Mg2CoAl3 (P63/mmc)

Mg2CoAl3 was derived from Mg2NiAl3 (P63/mmc) by replacing Ni by Co.

How was it computed?
Structure relaxed by r2SCAN in our DFT code. Relaxed separately: PBEsol (our DFT code).

Computing times, on virtual CPUs of a shared AMD EPYC server
Method | k-points | One run
r2SCAN (our DFT code) | 7×7×4 | 30 s on 1 CPU
PBEsol (our DFT code) | 7×7×4 | 21 s on 1 CPU
r2SCAN+rVV10 (VASP) | 7×7×4 | not given
TASK (VASP) | 7×7×4 | not given
HSE06 (our DFT code) | 7×7×4 | 70 s on 6 CPUs
HISS+SOC (our DFT code) | 7×7×4 | 5.3 min on 16 CPUs
PBEsol+DMFT (w2dynamics) | 8×8×4 | not given
One run is the wall time to compute the 12-atom cell from scratch, at fixed geometry with those k-points, plus any analysis of its bands, orbitals and charges, which differs between methods. DMFT's k-points and times are for primitive cells, which can have fewer atoms, and one run covers its bands and all the iterations of its loop.

The properties listed below are for a state with no moment on Co. The resistivity is only the part that phonons cause in a perfect, ordered crystal, by the Boltzmann equation with harmonic phonons and no thermal expansion. In tests, half of 74 compounds measured 1.1 to 2 times r2SCAN's value, or 1.2 to 2.1 times PBEsol's, in part from their defects. A quarter measured more, carbides often several times as much, and a few about a third less than was computed. The mean over directions is the inverse of the mean conductivity, and is near a polycrystal's value.

Where are the atoms?
{"space_group": "P63/mmc (No. 194)", "abc_angstrom": [5.227, 5.227, 8.112], "angles": [90, 90, 120], "sites": [["Mg", "4f", 0.3333, 0.6667, 0.0559], ["Al", "6h", 0.3251, 0.1626, 0.25], ["Co", "2a", 0, 0, 0]]}

What does the calculation predict?
Property | r2SCAN | PBEsol
Formation energy (eV/atom) | −0.164 | −0.187
Volume per atom (Å³) | 16.00 | 15.97
Resistivity from phonons at 300 K (mean over directions), in μΩ cm | 26.4 | 26.5
Bulk modulus (GPa) | n/a | 89

It has no band gap in r2SCAN. It has none in HSE06 or HISS+SOC either. The force field EAM disagrees on the volume per atom, giving 17.38 Å³. Dynamical mean-field theory (PBEsol+DMFT in w2dynamics; U = 7.3 eV and J = 0.88 eV on Co d) describes the paramagnet at 600 K. Such results depend on U and J. The paramagnet is a Fermi liquid. It has a mass enhancement of 1.2 and no large unscreened d moment.

What is known of its stability?
At 0 K, r2SCAN finds no imaginary vibration in a supercell of 96 atoms.